Relaxed structures: ZrTiO4

One point defect at a time was put into ZrTiO4: Zr vacancy; O interstitial; H interstitial. The perfect cell has 24 atoms. Its lattice was held, and the atoms relaxed.

A neutral Zr vacancy in ZrTiO4 (I41/a), 24-atom cell, spin-polarized, relaxed in PBEsol (VASP):
23
Lattice="-2.4747 -2.4747 -5.2069 -2.4747 -2.4747 5.2069 -4.9495 4.9495 0" pbc="T T T"
Ti -4.949 0 -5.036
O -3.955 -1.31 -3.502
O -5.943 1.31 -3.502
Zr -2.458 -0.067 -2.636
Zr -7.441 0.067 -2.636
O -5.81 -1.129 -1.84
O -4.089 1.129 -1.84
O -3.842 -3.635 -1.548
O -6.057 3.635 -1.548
O -3.428 -1.138 -0.884
O -6.471 1.138 -0.884
Ti -2.475 -2.475 -0.023
Zr -4.949 0 -0.042
O -5.906 -1.623 0.768
O -3.993 1.623 0.768
O -3.524 -3.415 1.202
O -6.375 3.415 1.202
O -3.847 -0.88 1.709
O -6.052 0.88 1.709
Ti -2.389 -0.162 2.572
Ti -7.51 0.162 2.572
O -4.292 -1.185 4.105
O -5.607 1.185 4.105

A neutral O interstitial in ZrTiO4 (I41/a), 24-atom cell, relaxed in PBEsol (VASP):
25
Lattice="-2.4747 -2.4747 -5.2069 -2.4747 -2.4747 5.2069 -4.9495 4.9495 0" pbc="T T T"
O -3.58 -1.592 -3.484
O -6.195 1.626 -3.509
Zr -2.525 -0.05 -2.566
Zr -7.402 0.034 -2.644
Ti -4.923 2.514 -2.531
Ti -4.814 -2.34 -2.36
O -3.996 1.162 -1.656
O -5.945 3.811 -1.688
O -3.948 -3.806 -1.645
O -5.926 -1.051 -1.642
O -3.559 -1.256 -0.981
O -6.481 1.219 -0.95
Ti -2.438 -2.431 0.015
Zr -9.839 0.033 -0.005
Zr -5.042 0.081 -0.008
O -5.828 3.281 0.756
O -3.837 -3.268 0.901
O -6.145 -1.557 0.908
O -3.76 1.565 0.919
O -2.844 -1.006 1.418
O -6.207 0.997 1.641
O -4.174 -0.653 1.9
O -5.927 1.264 4.216
O -3.967 -1.294 4.327
Ti -4.961 0.007 5.183

A neutral H interstitial in ZrTiO4 (I41/a), 24-atom cell, spin-polarized, relaxed in PBEsol (VASP):
25
Lattice="-2.4747 -2.4747 -5.2069 -2.4747 -2.4747 5.2069 -4.9495 4.9495 0" pbc="T T T"
Zr -2.503 -2.472 -5.171
O -3.628 -1.574 -3.521
O -6.341 1.515 -3.531
Zr -7.449 0.059 -2.567
Ti -5.17 2.425 -2.45
O -5.872 -1.084 -1.766
O -3.959 1.19 -1.729
O -3.942 -3.698 -1.559
O -5.897 3.876 -1.597
O -6.375 1.288 -0.962
O -3.412 -1.12 -0.941
Zr -4.918 -0.008 -0.083
Ti -2.553 -2.472 -0.033
Ti -2.496 2.471 -0.004
O -6.054 -1.6 0.833
O -3.84 1.56 0.87
O -3.667 -3.483 1.033
O -6.207 3.325 0.998
O -3.854 -0.888 1.689
O -6.003 0.752 1.838
H -5.378 0.108 2.28
Zr -4.959 -2.477 2.583
Ti -2.489 -0.017 2.631
O -3.97 -1.243 4.253
O -5.855 1.378 4.341
